Relaxed structures: BaPd2Al

In BaPd2Al, one Al atom in 8 was replaced by Zn, Ga or Pb. All runs used one cell of 32 atoms, in which the atoms and the lattice relaxed.

BaPd2Al (R-3m), relaxed in r2SCAN:
{"group": "R-3m", "cell": {"a": 4.388, "c": 17.108}, "sites": [["Al", "3b", 0, 0, 0.5], ["Ba", "3a", 0, 0, 0], ["Pd", "6c", 0, 0, 0.1976]]}

BaPd2Al (R-3m), relaxed in PBEsol:
{"group": "R-3m", "cell": {"a": 4.349, "c": 16.798}, "sites": [["Al", "3b", 0, 0, 0.5], ["Ba", "3a", 0, 0, 0], ["Pd", "6c", 0, 0, 0.199]]}

BaPd2Al (R-3m), relaxed in r2SCAN+rVV10:
{"group": "R-3m", "cell": {"a": 4.366, "c": 16.977}, "sites": [["Al", "3b", 0, 0, 0.5], ["Ba", "3a", 0, 0, 0], ["Pd", "6c", 0, 0, 0.1985]]}

Zn substituting for Al in BaPd2Al (R-3m), 1 in 8, relaxed in r2SCAN:
{"group": "R-3m", "cell": {"a": 8.794, "c": 33.996}, "sites": [["Al", "3a", 0, 0, 0], ["Al", "9d", 0, 0.5, 0.5], ["Al", "9e", 0, 0.5, 0], ["Ba", "6c", 0, 0, 0.2498], ["Ba", "18h", 0.001, 0.5005, 0.2498], ["Pd", "6c", 0, 0, 0.1511], ["Pd", "6c", 0, 0, 0.3488], ["Pd", "18h", 0, 0.5, 0.6514], ["Pd", "18h", 0.0019, 0.5009, 0.8486], ["Zn", "3b", 0, 0, 0.5]]}

Zn substituting for Al in BaPd2Al (R-3m), 1 in 8, relaxed in PBEsol:
{"group": "R-3m", "cell": {"a": 8.717, "c": 33.362}, "sites": [["Al", "3b", 0, 0, 0.5], ["Al", "9d", 0, 0.5, 0.5], ["Al", "9e", 0, 0.5, 0], ["Ba", "6c", 0, 0, 0.2503], ["Ba", "18h", 0.0013, 0.5006, 0.7497], ["Pd", "6c", 0, 0, 0.1505], ["Pd", "6c", 0, 0, 0.3496], ["Pd", "18h", 0, 0.5, 0.1507], ["Pd", "18h", 0.0018, 0.5009, 0.3492], ["Zn", "3a", 0, 0, 0]]}

Zn substituting for Al in BaPd2Al (R-3m), 1 in 8, relaxed in r2SCAN+rVV10:
{"group": "R-3m", "cell": {"a": 8.75, "c": 33.725}, "sites": [["Al", "3b", 0, 0, 0.5], ["Al", "9d", 0, 0.5, 0.5], ["Al", "9e", 0, 0.5, 0], ["Ba", "6c", 0, 0, 0.2502], ["Ba", "18h", 0.0011, 0.5006, 0.7498], ["Pd", "6c", 0, 0, 0.1507], ["Pd", "6c", 0, 0, 0.3493], ["Pd", "18h", 0, 0.5, 0.1509], ["Pd", "18h", 0.0016, 0.5008, 0.349], ["Zn", "3a", 0, 0, 0]]}

Ga substituting for Al in BaPd2Al (R-3m), 1 in 8, relaxed in r2SCAN:
{"group": "R-3m", "cell": {"a": 8.784, "c": 34.133}, "sites": [["Al", "3b", 0, 0, 0.5], ["Al", "9d", 0, 0.5, 0.5], ["Al", "9e", 0, 0.5, 0], ["Ba", "6c", 0, 0, 0.2501], ["Ba", "18h", 0.0006, 0.5003, 0.7498], ["Ga", "3a", 0, 0, 0], ["Pd", "6c", 0, 0, 0.1511], ["Pd", "6c", 0, 0, 0.3485], ["Pd", "18h", 0, 0.5, 0.8487], ["Pd", "18h", 0.0008, 0.5004, 0.3487]]}

Ga substituting for Al in BaPd2Al (R-3m), 1 in 8, relaxed in PBEsol:
{"group": "R-3m", "cell": {"a": 8.706, "c": 33.517}, "sites": [["Al", "3a", 0, 0, 0], ["Al", "9d", 0, 0.5, 0.5], ["Al", "9e", 0, 0.5, 0], ["Ba", "6c", 0, 0, 0.2499], ["Ba", "18h", 0.0006, 0.5003, 0.2499], ["Ga", "3b", 0, 0, 0.5], ["Pd", "6c", 0, 0, 0.1508], ["Pd", "6c", 0, 0, 0.3495], ["Pd", "18h", 0, 0.5, 0.3494], ["Pd", "18h", 0.0007, 0.5004, 0.8494]]}

Ga substituting for Al in BaPd2Al (R-3m), 1 in 8, relaxed in r2SCAN+rVV10:
{"group": "R-3m", "cell": {"a": 8.74, "c": 33.868}, "sites": [["Al", "3b", 0, 0, 0.5], ["Al", "9d", 0, 0.5, 0.5], ["Al", "9e", 0, 0.5, 0], ["Ba", "6c", 0, 0, 0.2501], ["Ba", "18h", 0.0007, 0.5004, 0.7498], ["Ga", "3a", 0, 0, 0], ["Pd", "6c", 0, 0, 0.1507], ["Pd", "6c", 0, 0, 0.3489], ["Pd", "18h", 0, 0.5, 0.8492], ["Pd", "18h", 0.0007, 0.5004, 0.3492]]}

Pb substituting for Al in BaPd2Al (R-3m), 1 in 8, relaxed in r2SCAN:
{"group": "R-3m", "cell": {"a": 8.877, "c": 34.08}, "sites": [["Al", "3a", 0, 0, 0], ["Al", "9d", 0, 0.5, 0.5], ["Al", "9e", 0, 0.5, 0], ["Ba", "6c", 0, 0, 0.2501], ["Ba", "18h", 0.0014, 0.5007, 0.7493], ["Pb", "3b", 0, 0, 0.5], ["Pd", "6c", 0, 0, 0.1495], ["Pd", "6c", 0, 0, 0.348], ["Pd", "18h", 0, 0.5, 0.348], ["Pd", "18h", 0.0147, 0.5074, 0.8487]]}

Pb substituting for Al in BaPd2Al (R-3m), 1 in 8, relaxed in PBEsol:
{"group": "R-3m", "cell": {"a": 8.802, "c": 33.432}, "sites": [["Al", "3a", 0, 0, 0], ["Al", "9d", 0, 0.5, 0.5], ["Al", "9e", 0, 0.5, 0], ["Ba", "6c", 0, 0, 0.2501], ["Ba", "18h", 0.0018, 0.5009, 0.7493], ["Pb", "3b", 0, 0, 0.5], ["Pd", "6c", 0, 0, 0.1488], ["Pd", "6c", 0, 0, 0.3487], ["Pd", "18h", 0.0001, 0.5, 0.3487], ["Pd", "18h", 0.0145, 0.5072, 0.8493]]}

Pb substituting for Al in BaPd2Al (R-3m), 1 in 8, relaxed in r2SCAN+rVV10:
{"group": "R-3m", "cell": {"a": 8.833, "c": 33.796}, "sites": [["Al", "3a", 0, 0, 0], ["Al", "9d", 0, 0.5, 0.5], ["Al", "9e", 0, 0.5, 0], ["Ba", "6c", 0, 0, 0.2501], ["Ba", "18h", 0.0013, 0.5007, 0.7494], ["Pb", "3b", 0, 0, 0.5], ["Pd", "6c", 0, 0, 0.1491], ["Pd", "6c", 0, 0, 0.3485], ["Pd", "18h", 0.0001, 0.5, 0.3485], ["Pd", "18h", 0.0146, 0.5073, 0.8492]]}
